Relaxed structures: SnGe

One point defect at a time was put into SnGe: Ge vacancy (site 1 of 4); Ge interstitial. The perfect cell has 32 atoms. Its lattice was held, and the atoms relaxed.

A neutral Ge vacancy (site 1 of 4) in SnGe (R3m), 32-atom cell, relaxed in r2SCAN:
{"group": "R3m", "cell": {"a": 8.668, "c": 42.491}, "sites": [["Ge", "3a", 0, 0, 0.5625], ["Ge", "3a", 0, 0, 0.6215], ["Ge", "3a", 0, 0, 0.8133], ["Ge", "9b", 0.0003, 0.5002, 0.6219], ["Ge", "9b", 0.0005, 0.5003, 0.5637], ["Ge", "9b", 0.0124, 0.5062, 0.812], ["Ge", "9b", 0.1667, 0.3335, 0.398], ["Sn", "3a", 0, 0, 0.1155], ["Sn", "3a", 0, 0, 0.3097], ["Sn", "3a", 0, 0, 0.377], ["Sn", "3a", 0, 0, 0.8758], ["Sn", "9b", 0.0036, 0.5018, 0.127], ["Sn", "9b", 0.0038, 0.5019, 0.8751], ["Sn", "9b", 0.1673, 0.3346, 0.6439], ["Sn", "9b", 0.1726, 0.3453, 0.712]]}

A neutral Ge vacancy (site 1 of 4) in SnGe (R3m), 32-atom cell, relaxed in PBEsol:
{"group": "R3m", "cell": {"a": 8.65, "c": 42.386}, "sites": [["Ge", "3a", 0, 0, 0.1876], ["Ge", "3a", 0, 0, 0.3768], ["Ge", "3a", 0, 0, 0.4362], ["Ge", "9b", 0.0082, 0.5041, 0.9374], ["Ge", "9b", 0.1667, 0.3335, 0.7111], ["Ge", "9b", 0.1672, 0.3343, 0.7694], ["Ge", "9b", 0.1724, 0.3448, 0.5221], ["Sn", "3a", 0, 0, 0.125], ["Sn", "3a", 0, 0, 0.6214], ["Sn", "3a", 0, 0, 0.689], ["Sn", "3a", 0, 0, 0.8862], ["Sn", "9b", 0.0039, 0.5019, 0.6879], ["Sn", "9b", 0.0422, 0.5211, 0.6192], ["Sn", "9b", 0.1683, 0.3366, 0.4587], ["Sn", "9b", 0.1684, 0.3368, 0.2081]]}

A neutral Ge interstitial in SnGe (R3m), 32-atom cell, relaxed in r2SCAN:
33
Lattice="-4.3339 7.5065 0 -8.6678 0 0 4.3339 -2.5022 14.1638" pbc="T T T"
Sn -4.394 5.171 0.896
Sn -6.565 1.409 1
Sn -2.304 1.471 1.021
Sn -8.741 5.167 0.98
Ge -8.73 2.667 1.878
Ge -4.454 2.717 1.948
Ge -10.915 6.405 1.877
Ge -6.553 6.412 1.896
Ge -10.853 6.409 4.333
Ge -8.709 2.636 4.351
Ge -4.37 2.669 4.377
Ge -6.5 6.349 4.362
Sn -4.318 0.144 5.144
Sn -0.018 0.133 5.239
Sn -2.192 3.912 5.235
Sn -6.53 3.851 5.311
Ge -4.234 0.091 7.752
Ge 0.015 0.139 7.888
Ge -2.111 3.885 7.88
Ge -6.387 3.772 7.98
Sn -8.555 5.105 8.652
Sn -6.397 1.215 8.774
Sn -2.149 1.391 8.788
Sn -4.258 5.159 8.798
Ge -4.465 -1.833 11.189
Ge -5.702 0.316 11.197
Ge -2.057 1.539 11.457
Ge -4.412 5.187 11.474
Sn 0.485 2.306 12.182
Sn -2.243 -1.002 12.313
Sn -4.487 2.513 12.267
Ge 1.121 -0.314 12.677
Sn -1.874 4.34 12.801

A neutral Ge interstitial in SnGe (R3m), 32-atom cell, relaxed in PBEsol:
33
Lattice="-4.3251 7.4912 0 -8.6501 0 0 4.3251 -2.4971 14.1288" pbc="T T T"
Sn -4.339 5.177 0.813
Sn -8.693 5.174 0.935
Sn -6.512 1.415 0.978
Sn -2.259 1.476 1.017
Ge -8.669 2.681 1.857
Ge -4.413 2.738 1.922
Ge -10.863 6.4 1.855
Ge -6.5 6.396 1.883
Ge -8.675 2.634 4.328
Ge -10.821 6.4 4.313
Ge -4.354 2.678 4.359
Ge -6.472 6.32 4.356
Sn -4.298 0.149 5.128
Sn -0.009 0.138 5.227
Sn -2.172 3.908 5.217
Sn -6.511 3.833 5.328
Ge -4.248 0.09 7.748
Ge 0.006 0.147 7.874
Ge -2.103 3.866 7.857
Ge -6.367 3.749 7.993
Sn -8.541 5.086 8.646
Sn -6.402 1.198 8.817
Sn -2.165 1.381 8.779
Sn -4.238 5.15 8.772
Ge -4.43 -1.961 11.221
Ge -5.75 0.189 11.23
Ge -2.07 1.585 11.439
Ge -4.389 5.151 11.442
Sn 0.516 2.426 12.031
Sn -4.578 2.464 12.192
Sn -2.215 -0.969 12.268
Ge 0.971 -0.262 12.708
Sn -1.977 4.335 12.829
